Relaxed structures: Be2Zn2TeSe3

Biaxial strain was applied to Be2Zn2TeSe3 in the (100) plane. Positive strain is tensile. Indices refer to the conventional cell of the ordered crystal (Pm). The atoms and the rest of the lattice relaxed, so that the only stress is the imposed one.

Be2Zn2TeSe3 (Pm), relaxed in optB88-vdW (VASP):
{"group": "Pm", "cell": {"a": 6.497, "b": 3.902, "c": 6.834, "beta": 90.46}, "sites": [["Be", "1b", 0.0247, 0.5, 0.3393], ["Be", "1b", 0.4944, 0.5, 0.6751], ["Se", "1a", 0.1132, 0, 0.1798], ["Se", "1a", 0.6091, 0, 0.8163], ["Se", "1b", 0.1456, 0.5, 0.6521], ["Te", "1b", 0.6488, 0.5, 0.3534], ["Zn", "1a", 0.4905, 0, 0.1554], ["Zn", "1a", 0.9947, 0, 0.8286]]}

Be2Zn2TeSe3 (Pm), relaxed in r2SCAN+SOC (our DFT code):
{"group": "Pm", "cell": {"a": 6.447, "b": 3.882, "c": 6.786, "beta": 90.42}, "sites": [["Be", "1b", 0.0247, 0.5, 0.339], ["Be", "1b", 0.4944, 0.5, 0.6757], ["Se", "1a", 0.1143, 0, 0.1784], ["Se", "1a", 0.6107, 0, 0.8175], ["Se", "1b", 0.144, 0.5, 0.6539], ["Te", "1b", 0.6472, 0.5, 0.3518], ["Zn", "1a", 0.4903, 0, 0.1548], ["Zn", "1a", 0.9955, 0, 0.8288]]}

Be2Zn2TeSe3 (Pm), relaxed in HSE12 (our DFT code):
{"group": "Pm", "cell": {"a": 6.445, "b": 3.877, "c": 6.797, "beta": 90.43}, "sites": [["Be", "1b", 0.0245, 0.5, 0.3396], ["Be", "1b", 0.4946, 0.5, 0.675], ["Se", "1a", 0.1129, 0, 0.1796], ["Se", "1a", 0.6094, 0, 0.8167], ["Se", "1b", 0.1453, 0.5, 0.652], ["Te", "1b", 0.6484, 0.5, 0.3537], ["Zn", "1a", 0.4903, 0, 0.1551], ["Zn", "1a", 0.9957, 0, 0.8283]]}

Be2Zn2TeSe3 (Pm), relaxed in HSE06 (VASP):
{"group": "Pm", "cell": {"a": 6.45, "b": 3.879, "c": 6.803, "beta": 90.45}, "sites": [["Be", "1b", 0.0248, 0.5, 0.3395], ["Be", "1b", 0.4945, 0.5, 0.6751], ["Se", "1a", 0.1127, 0, 0.1798], ["Se", "1a", 0.6091, 0, 0.8165], ["Se", "1b", 0.1455, 0.5, 0.6517], ["Te", "1b", 0.6485, 0.5, 0.354], ["Zn", "1a", 0.4904, 0, 0.1553], ["Zn", "1a", 0.9957, 0, 0.8282]]}

Be2Zn2TeSe3 (Pm), -2% biaxial strain in the (100) plane, relaxed in r2SCAN (our DFT code):
{"group": "Pm", "cell": {"a": 6.506, "b": 3.805, "c": 6.65, "beta": 90.43}, "sites": [["Be", "1b", 0.0244, 0.5, 0.3392], ["Be", "1b", 0.4944, 0.5, 0.6756], ["Se", "1a", 0.1152, 0, 0.1781], ["Se", "1a", 0.6119, 0, 0.8179], ["Se", "1b", 0.1468, 0.5, 0.654], ["Te", "1b", 0.6507, 0.5, 0.3517], ["Zn", "1a", 0.4858, 0, 0.1557], ["Zn", "1a", 0.992, 0, 0.8279]]}

Be2Zn2TeSe3 (Pm), -2% biaxial strain in the (100) plane, relaxed in PBEsol (our DFT code):
{"group": "Pm", "cell": {"a": 6.464, "b": 3.777, "c": 6.603, "beta": 90.44}, "sites": [["Be", "1b", 0.0247, 0.5, 0.3389], ["Be", "1b", 0.4942, 0.5, 0.676], ["Se", "1a", 0.1145, 0, 0.1781], ["Se", "1a", 0.6118, 0, 0.8175], ["Se", "1b", 0.1474, 0.5, 0.6535], ["Te", "1b", 0.6517, 0.5, 0.3528], ["Zn", "1a", 0.4854, 0, 0.1557], ["Zn", "1a", 0.9915, 0, 0.8274]]}

Be2Zn2TeSe3 (Pm), -2% biaxial strain in the (100) plane, relaxed in optB88-vdW (VASP):
{"group": "Pm", "cell": {"a": 6.559, "b": 3.824, "c": 6.697, "beta": 90.48}, "sites": [["Be", "1b", 0.0245, 0.5, 0.3395], ["Be", "1b", 0.4945, 0.5, 0.6749], ["Se", "1a", 0.114, 0, 0.1793], ["Se", "1a", 0.6104, 0, 0.8169], ["Se", "1b", 0.1486, 0.5, 0.6523], ["Te", "1b", 0.6523, 0.5, 0.3532], ["Zn", "1a", 0.4856, 0, 0.1564], ["Zn", "1a", 0.9914, 0, 0.8275]]}

Be2Zn2TeSe3 (Pm), -2% biaxial strain in the (100) plane, relaxed in r2SCAN+SOC (our DFT code):
{"group": "Pm", "cell": {"a": 6.507, "b": 3.804, "c": 6.65, "beta": 90.43}, "sites": [["Be", "1b", 0.0244, 0.5, 0.3392], ["Be", "1b", 0.4944, 0.5, 0.6756], ["Se", "1a", 0.1152, 0, 0.178], ["Se", "1a", 0.6119, 0, 0.8179], ["Se", "1b", 0.1468, 0.5, 0.654], ["Te", "1b", 0.6507, 0.5, 0.3517], ["Zn", "1a", 0.4858, 0, 0.1557], ["Zn", "1a", 0.9919, 0, 0.8278]]}

Be2Zn2TeSe3 (Pm), -2% biaxial strain in the (100) plane, relaxed in HSE12 (our DFT code):
{"group": "Pm", "cell": {"a": 6.507, "b": 3.8, "c": 6.661, "beta": 90.45}, "sites": [["Be", "1b", 0.0242, 0.5, 0.3397], ["Be", "1b", 0.4945, 0.5, 0.6748], ["Se", "1a", 0.1138, 0, 0.1792], ["Se", "1a", 0.6107, 0, 0.8172], ["Se", "1b", 0.1482, 0.5, 0.6522], ["Te", "1b", 0.6519, 0.5, 0.3536], ["Zn", "1a", 0.4857, 0, 0.156], ["Zn", "1a", 0.9922, 0, 0.8274]]}

Be2Zn2TeSe3 (Pm), -2% biaxial strain in the (100) plane, relaxed in HSE06 (VASP):
{"group": "Pm", "cell": {"a": 6.511, "b": 3.802, "c": 6.667, "beta": 90.47}, "sites": [["Be", "1b", 0.0244, 0.5, 0.3397], ["Be", "1b", 0.4944, 0.5, 0.6749], ["Se", "1a", 0.1136, 0, 0.1794], ["Se", "1a", 0.6104, 0, 0.8169], ["Se", "1b", 0.1484, 0.5, 0.6519], ["Te", "1b", 0.652, 0.5, 0.3537], ["Zn", "1a", 0.4857, 0, 0.156], ["Zn", "1a", 0.9921, 0, 0.8274]]}

Be2Zn2TeSe3 (Pm), -1% biaxial strain in the (100) plane, relaxed in r2SCAN (our DFT code):
{"group": "Pm", "cell": {"a": 6.476, "b": 3.844, "c": 6.718, "beta": 90.42}, "sites": [["Be", "1b", 0.0245, 0.5, 0.3391], ["Be", "1b", 0.4944, 0.5, 0.6757], ["Se", "1a", 0.1148, 0, 0.1782], ["Se", "1a", 0.6113, 0, 0.8177], ["Se", "1b", 0.1454, 0.5, 0.6539], ["Te", "1b", 0.6489, 0.5, 0.3518], ["Zn", "1a", 0.4881, 0, 0.1552], ["Zn", "1a", 0.9938, 0, 0.8284]]}

Be2Zn2TeSe3 (Pm), -1% biaxial strain in the (100) plane, relaxed in PBEsol (our DFT code):
{"group": "Pm", "cell": {"a": 6.431, "b": 3.815, "c": 6.67, "beta": 90.43}, "sites": [["Be", "1b", 0.0249, 0.5, 0.3388], ["Be", "1b", 0.4944, 0.5, 0.6762], ["Se", "1a", 0.114, 0, 0.1784], ["Se", "1a", 0.6111, 0, 0.8171], ["Se", "1b", 0.1458, 0.5, 0.6535], ["Te", "1b", 0.6498, 0.5, 0.3529], ["Zn", "1a", 0.4878, 0, 0.1552], ["Zn", "1a", 0.9935, 0, 0.828]]}

Be2Zn2TeSe3 (Pm), -1% biaxial strain in the (100) plane, relaxed in optB88-vdW (VASP):
{"group": "Pm", "cell": {"a": 6.527, "b": 3.863, "c": 6.766, "beta": 90.47}, "sites": [["Be", "1b", 0.0246, 0.5, 0.3394], ["Be", "1b", 0.4944, 0.5, 0.675], ["Se", "1a", 0.1136, 0, 0.1796], ["Se", "1a", 0.6098, 0, 0.8165], ["Se", "1b", 0.147, 0.5, 0.6522], ["Te", "1b", 0.6505, 0.5, 0.3533], ["Zn", "1a", 0.4881, 0, 0.1558], ["Zn", "1a", 0.9932, 0, 0.8281]]}

Be2Zn2TeSe3 (Pm), -1% biaxial strain in the (100) plane, relaxed in r2SCAN+SOC (our DFT code):
{"group": "Pm", "cell": {"a": 6.476, "b": 3.843, "c": 6.718, "beta": 90.42}, "sites": [["Be", "1b", 0.0245, 0.5, 0.3391], ["Be", "1b", 0.4944, 0.5, 0.6757], ["Se", "1a", 0.1148, 0, 0.1782], ["Se", "1a", 0.6113, 0, 0.8177], ["Se", "1b", 0.1454, 0.5, 0.6539], ["Te", "1b", 0.6489, 0.5, 0.3518], ["Zn", "1a", 0.4881, 0, 0.1552], ["Zn", "1a", 0.9938, 0, 0.8284]]}

Be2Zn2TeSe3 (Pm), -1% biaxial strain in the (100) plane, relaxed in HSE12 (our DFT code):
{"group": "Pm", "cell": {"a": 6.475, "b": 3.838, "c": 6.729, "beta": 90.44}, "sites": [["Be", "1b", 0.0244, 0.5, 0.3396], ["Be", "1b", 0.4945, 0.5, 0.6749], ["Se", "1a", 0.1134, 0, 0.1794], ["Se", "1a", 0.6101, 0, 0.8169], ["Se", "1b", 0.1467, 0.5, 0.6521], ["Te", "1b", 0.6501, 0.5, 0.3537], ["Zn", "1a", 0.488, 0, 0.1555], ["Zn", "1a", 0.9941, 0, 0.8279]]}

Be2Zn2TeSe3 (Pm), -1% biaxial strain in the (100) plane, relaxed in HSE06 (VASP):
{"group": "Pm", "cell": {"a": 6.48, "b": 3.84, "c": 6.735, "beta": 90.46}, "sites": [["Be", "1b", 0.0246, 0.5, 0.3396], ["Be", "1b", 0.4944, 0.5, 0.675], ["Se", "1a", 0.1132, 0, 0.1797], ["Se", "1a", 0.6098, 0, 0.8166], ["Se", "1b", 0.1469, 0.5, 0.6518], ["Te", "1b", 0.6502, 0.5, 0.3538], ["Zn", "1a", 0.4881, 0, 0.1555], ["Zn", "1a", 0.994, 0, 0.828]]}

Be2Zn2TeSe3 (Pm), +1% biaxial strain in the (100) plane, relaxed in r2SCAN (our DFT code):
{"group": "Pm", "cell": {"a": 6.419, "b": 3.921, "c": 6.853, "beta": 90.41}, "sites": [["Be", "1b", 0.0248, 0.5, 0.339], ["Be", "1b", 0.4945, 0.5, 0.6757], ["Se", "1a", 0.1139, 0, 0.1785], ["Se", "1a", 0.6101, 0, 0.8175], ["Se", "1b", 0.1428, 0.5, 0.6539], ["Te", "1b", 0.6456, 0.5, 0.3518], ["Zn", "1a", 0.4924, 0, 0.1546], ["Zn", "1a", 0.997, 0, 0.8291]]}

Be2Zn2TeSe3 (Pm), +1% biaxial strain in the (100) plane, relaxed in PBEsol (our DFT code):
{"group": "Pm", "cell": {"a": 6.37, "b": 3.892, "c": 6.805, "beta": 90.41}, "sites": [["Be", "1b", 0.0255, 0.5, 0.3386], ["Be", "1b", 0.4948, 0.5, 0.6763], ["Se", "1a", 0.1129, 0, 0.1786], ["Se", "1a", 0.6097, 0, 0.8169], ["Se", "1b", 0.143, 0.5, 0.6534], ["Te", "1b", 0.6462, 0.5, 0.3528], ["Zn", "1a", 0.4922, 0, 0.1545], ["Zn", "1a", 0.9968, 0, 0.8288]]}

Be2Zn2TeSe3 (Pm), +1% biaxial strain in the (100) plane, relaxed in optB88-vdW (VASP):
{"group": "Pm", "cell": {"a": 6.468, "b": 3.941, "c": 6.902, "beta": 90.45}, "sites": [["Be", "1b", 0.0249, 0.5, 0.3394], ["Be", "1b", 0.4945, 0.5, 0.675], ["Se", "1a", 0.1128, 0, 0.18], ["Se", "1a", 0.6085, 0, 0.8161], ["Se", "1b", 0.1444, 0.5, 0.6521], ["Te", "1b", 0.6473, 0.5, 0.3533], ["Zn", "1a", 0.4925, 0, 0.1551], ["Zn", "1a", 0.9962, 0, 0.829]]}

Be2Zn2TeSe3 (Pm), +1% biaxial strain in the (100) plane, relaxed in r2SCAN+SOC (our DFT code):
{"group": "Pm", "cell": {"a": 6.419, "b": 3.921, "c": 6.853, "beta": 90.41}, "sites": [["Be", "1b", 0.0248, 0.5, 0.339], ["Be", "1b", 0.4944, 0.5, 0.6757], ["Se", "1a", 0.1139, 0, 0.1785], ["Se", "1a", 0.6102, 0, 0.8175], ["Se", "1b", 0.1428, 0.5, 0.6539], ["Te", "1b", 0.6457, 0.5, 0.3518], ["Zn", "1a", 0.4924, 0, 0.1545], ["Zn", "1a", 0.997, 0, 0.8291]]}

Be2Zn2TeSe3 (Pm), +1% biaxial strain in the (100) plane, relaxed in HSE12 (our DFT code):
{"group": "Pm", "cell": {"a": 6.416, "b": 3.916, "c": 6.865, "beta": 90.42}, "sites": [["Be", "1b", 0.0247, 0.5, 0.3396], ["Be", "1b", 0.4947, 0.5, 0.6749], ["Se", "1a", 0.1125, 0, 0.1797], ["Se", "1a", 0.6089, 0, 0.8166], ["Se", "1b", 0.144, 0.5, 0.652], ["Te", "1b", 0.6468, 0.5, 0.3537], ["Zn", "1a", 0.4924, 0, 0.1549], ["Zn", "1a", 0.9973, 0, 0.8286]]}

Be2Zn2TeSe3 (Pm), +1% biaxial strain in the (100) plane, relaxed in HSE06 (VASP):
{"group": "Pm", "cell": {"a": 6.421, "b": 3.918, "c": 6.871, "beta": 90.43}, "sites": [["Be", "1b", 0.025, 0.5, 0.3394], ["Be", "1b", 0.4946, 0.5, 0.6751], ["Se", "1a", 0.1123, 0, 0.1799], ["Se", "1a", 0.6085, 0, 0.8165], ["Se", "1b", 0.1443, 0.5, 0.6516], ["Te", "1b", 0.647, 0.5, 0.354], ["Zn", "1a", 0.4924, 0, 0.1552], ["Zn", "1a", 0.9971, 0, 0.8283]]}

Be2Zn2TeSe3 (Pm), +2% biaxial strain in the (100) plane, relaxed in r2SCAN (our DFT code):
{"group": "Pm", "cell": {"a": 6.391, "b": 3.96, "c": 6.921, "beta": 90.4}, "sites": [["Be", "1b", 0.0249, 0.5, 0.339], ["Be", "1b", 0.4945, 0.5, 0.6756], ["Se", "1a", 0.1135, 0, 0.1785], ["Se", "1a", 0.6096, 0, 0.8175], ["Se", "1b", 0.1417, 0.5, 0.654], ["Te", "1b", 0.6442, 0.5, 0.3516], ["Zn", "1a", 0.4944, 0, 0.1544], ["Zn", "1a", 0.9984, 0, 0.8294]]}

Be2Zn2TeSe3 (Pm), +2% biaxial strain in the (100) plane, relaxed in PBEsol (our DFT code):
{"group": "Pm", "cell": {"a": 6.341, "b": 3.931, "c": 6.873, "beta": 90.41}, "sites": [["Be", "1b", 0.0259, 0.5, 0.3386], ["Be", "1b", 0.4951, 0.5, 0.6762], ["Se", "1a", 0.1123, 0, 0.1787], ["Se", "1a", 0.609, 0, 0.817], ["Se", "1b", 0.1417, 0.5, 0.6535], ["Te", "1b", 0.6447, 0.5, 0.3527], ["Zn", "1a", 0.4942, 0, 0.1544], ["Zn", "1a", 0.9983, 0, 0.829]]}

Be2Zn2TeSe3 (Pm), +2% biaxial strain in the (100) plane, relaxed in optB88-vdW (VASP):
{"group": "Pm", "cell": {"a": 6.441, "b": 3.98, "c": 6.971, "beta": 90.44}, "sites": [["Be", "1b", 0.0251, 0.5, 0.3395], ["Be", "1b", 0.4947, 0.5, 0.6748], ["Se", "1a", 0.1123, 0, 0.1801], ["Se", "1a", 0.608, 0, 0.8161], ["Se", "1b", 0.1434, 0.5, 0.6521], ["Te", "1b", 0.6459, 0.5, 0.3532], ["Zn", "1a", 0.4943, 0, 0.155], ["Zn", "1a", 0.9976, 0, 0.8293]]}

Be2Zn2TeSe3 (Pm), +2% biaxial strain in the (100) plane, relaxed in r2SCAN+SOC (our DFT code):
{"group": "Pm", "cell": {"a": 6.392, "b": 3.96, "c": 6.921, "beta": 90.4}, "sites": [["Be", "1b", 0.0249, 0.5, 0.339], ["Be", "1b", 0.4945, 0.5, 0.6756], ["Se", "1a", 0.1135, 0, 0.1785], ["Se", "1a", 0.6096, 0, 0.8175], ["Se", "1b", 0.1417, 0.5, 0.654], ["Te", "1b", 0.6442, 0.5, 0.3517], ["Zn", "1a", 0.4943, 0, 0.1544], ["Zn", "1a", 0.9984, 0, 0.8294]]}

Be2Zn2TeSe3 (Pm), +2% biaxial strain in the (100) plane, relaxed in HSE12 (our DFT code):
{"group": "Pm", "cell": {"a": 6.388, "b": 3.955, "c": 6.933, "beta": 90.41}, "sites": [["Be", "1b", 0.0249, 0.5, 0.3397], ["Be", "1b", 0.4947, 0.5, 0.6747], ["Se", "1a", 0.1121, 0, 0.1798], ["Se", "1a", 0.6083, 0, 0.8166], ["Se", "1b", 0.1429, 0.5, 0.6521], ["Te", "1b", 0.6453, 0.5, 0.3536], ["Zn", "1a", 0.4943, 0, 0.1547], ["Zn", "1a", 0.9987, 0, 0.8288]]}

Be2Zn2TeSe3 (Pm), +2% biaxial strain in the (100) plane, relaxed in HSE06 (VASP):
{"group": "Pm", "cell": {"a": 6.393, "b": 3.957, "c": 6.939, "beta": 90.42}, "sites": [["Be", "1b", 0.0253, 0.5, 0.3395], ["Be", "1b", 0.4947, 0.5, 0.6749], ["Se", "1a", 0.1118, 0, 0.1799], ["Se", "1a", 0.6079, 0, 0.8165], ["Se", "1b", 0.1431, 0.5, 0.6516], ["Te", "1b", 0.6456, 0.5, 0.3539], ["Zn", "1a", 0.4943, 0, 0.1552], ["Zn", "1a", 0.9984, 0, 0.8285]]}

Be2Zn2TeSe3 (Pm), +2% biaxial strain in the (100) plane, other dimensions held, relaxed in r2SCAN (our DFT code):
{"group": "Pm", "cell": {"a": 6.447, "b": 3.96, "c": 6.921, "beta": 90.42}, "sites": [["Be", "1b", 0.0245, 0.5, 0.3391], ["Be", "1b", 0.4944, 0.5, 0.6753], ["Se", "1a", 0.1142, 0, 0.1784], ["Se", "1a", 0.61, 0, 0.8177], ["Se", "1b", 0.1423, 0.5, 0.654], ["Te", "1b", 0.6448, 0.5, 0.3515], ["Zn", "1a", 0.4934, 0, 0.1547], ["Zn", "1a", 0.9977, 0, 0.8292]]}

Be2Zn2TeSe3 (Pm), +2% biaxial strain in the (100) plane, other dimensions held, relaxed in PBEsol (our DFT code):
{"group": "Pm", "cell": {"a": 6.4, "b": 3.931, "c": 6.873, "beta": 90.43}, "sites": [["Be", "1b", 0.0253, 0.5, 0.3388], ["Be", "1b", 0.4948, 0.5, 0.6759], ["Se", "1a", 0.1132, 0, 0.1786], ["Se", "1a", 0.6096, 0, 0.8172], ["Se", "1b", 0.1424, 0.5, 0.6535], ["Te", "1b", 0.6454, 0.5, 0.3525], ["Zn", "1a", 0.4931, 0, 0.1547], ["Zn", "1a", 0.9975, 0, 0.8288]]}

Be2Zn2TeSe3 (Pm), +2% biaxial strain in the (100) plane, other dimensions held, relaxed in optB88-vdW (VASP):
{"group": "Pm", "cell": {"a": 6.497, "b": 3.98, "c": 6.971, "beta": 90.47}, "sites": [["Be", "1b", 0.0246, 0.5, 0.3396], ["Be", "1b", 0.4944, 0.5, 0.6745], ["Se", "1a", 0.113, 0, 0.1801], ["Se", "1a", 0.6084, 0, 0.8163], ["Se", "1b", 0.1439, 0.5, 0.6521], ["Te", "1b", 0.6465, 0.5, 0.353], ["Zn", "1a", 0.4934, 0, 0.1553], ["Zn", "1a", 0.9969, 0, 0.8291]]}

Be2Zn2TeSe3 (Pm), +2% biaxial strain in the (100) plane, other dimensions held, relaxed in r2SCAN+SOC (our DFT code):
{"group": "Pm", "cell": {"a": 6.447, "b": 3.96, "c": 6.921, "beta": 90.42}, "sites": [["Be", "1b", 0.0245, 0.5, 0.3392], ["Be", "1b", 0.4944, 0.5, 0.6754], ["Se", "1a", 0.1142, 0, 0.1784], ["Se", "1a", 0.61, 0, 0.8177], ["Se", "1b", 0.1423, 0.5, 0.654], ["Te", "1b", 0.6449, 0.5, 0.3515], ["Zn", "1a", 0.4934, 0, 0.1547], ["Zn", "1a", 0.9976, 0, 0.8292]]}

Be2Zn2TeSe3 (Pm), +2% biaxial strain in the (100) plane, other dimensions held, relaxed in HSE12 (our DFT code):
{"group": "Pm", "cell": {"a": 6.445, "b": 3.955, "c": 6.933, "beta": 90.44}, "sites": [["Be", "1b", 0.0244, 0.5, 0.3398], ["Be", "1b", 0.4946, 0.5, 0.6745], ["Se", "1a", 0.1128, 0, 0.1798], ["Se", "1a", 0.6087, 0, 0.8168], ["Se", "1b", 0.1435, 0.5, 0.6521], ["Te", "1b", 0.646, 0.5, 0.3534], ["Zn", "1a", 0.4933, 0, 0.1551], ["Zn", "1a", 0.9979, 0, 0.8286]]}

Be2Zn2TeSe3 (Pm), +2% biaxial strain in the (100) plane, other dimensions held, relaxed in HSE06 (VASP):
{"group": "Pm", "cell": {"a": 6.45, "b": 3.957, "c": 6.939, "beta": 90.46}, "sites": [["Be", "1b", 0.0248, 0.5, 0.3397], ["Be", "1b", 0.4945, 0.5, 0.6746], ["Se", "1a", 0.1126, 0, 0.1799], ["Se", "1a", 0.6083, 0, 0.8167], ["Se", "1b", 0.1437, 0.5, 0.6517], ["Te", "1b", 0.6463, 0.5, 0.3537], ["Zn", "1a", 0.4934, 0, 0.1555], ["Zn", "1a", 0.9976, 0, 0.8283]]}
